Crystal record: Pb3Sn3S2Te4 (P4mm)

Pb3Sn3S2Te4 was derived from Pb3Cd3S2Te4 (P4mm; itself made from PbCdTe2 by substitution) by replacing Cd by Sn.

VASP relaxed the cell in r2SCAN, with PBE PAW potentials (S, Sn_d, Te, Pb_d), a 450 eV cutoff, Gaussian smearing of 0.1 eV. A copy was also relaxed with PBEsol (VASP) and the machine-learned potential PET-OMat-S.

Computing times, on virtual CPUs of a shared Intel Xeon server
Method | k-points | One run
r2SCAN (VASP) | 7×7×2 | 3.9 min on 6 CPUs
PBEsol (VASP) | 7×7×2 | 5.2 min on 1 CPU
PET-OMat-S | n/a | under 1 s on 1 CPU
One run is the wall time to compute the 12-atom cell from scratch, at fixed geometry with those k-points, plus any analysis of its bands, orbitals and charges, which differs between methods.

A machine-learned potential finds that this structure, once disturbed, distorts and gains at least 27 meV per atom. The formation energy's elemental references include the S8 molecule. Optical values are for the mean permittivity over polarisations, from direct transitions, broadened by 0.1 eV or more, and lack excitons, local fields and phonons. They have a k-mesh of their own (10×10×4), which can leave them a few per cent off. In tests on known crystals, the index and extinction at 193 nm were typically 0.1 off, and at times 0.6.

The crystal is tetragonal (P4mm). Its primitive cell in extended XYZ format, in Å:
12
Lattice="4.469 0 0 0 4.469 0 0 0 18.9516" pbc="T T T"
S 0 0 15.871
S 2.235 2.235 12.753
Sn 0 0 18.53
Sn 0 0 6.244
Sn 0 0 12.716
Te 0 0 3.252
Te 2.235 2.235 18.856
Te 0 0 9.741
Te 2.235 2.235 6.454
Pb 2.235 2.235 3.052
Pb 2.235 2.235 9.627
Pb 2.235 2.235 15.566

Property | r2SCAN | PBEsol | PET-OMat-S
Formation energy (eV/atom) | −0.389 | −0.340 | −0.357
Volume per atom (Å³) | 31.54 | 29.96 | 31.93
Reflectance at 589 nm (%) | 56.1 | 65.3 | n/a
Refractive index at 589 nm | 4.68 | 4.55 | n/a
Extinction coefficient at 193 nm | 1.59 | 1.81 | n/a

It has no band gap in r2SCAN.

At 0 K, PET-OMat-S finds it unstable, with imaginary vibration at the zone centre (down to 115i cm⁻¹).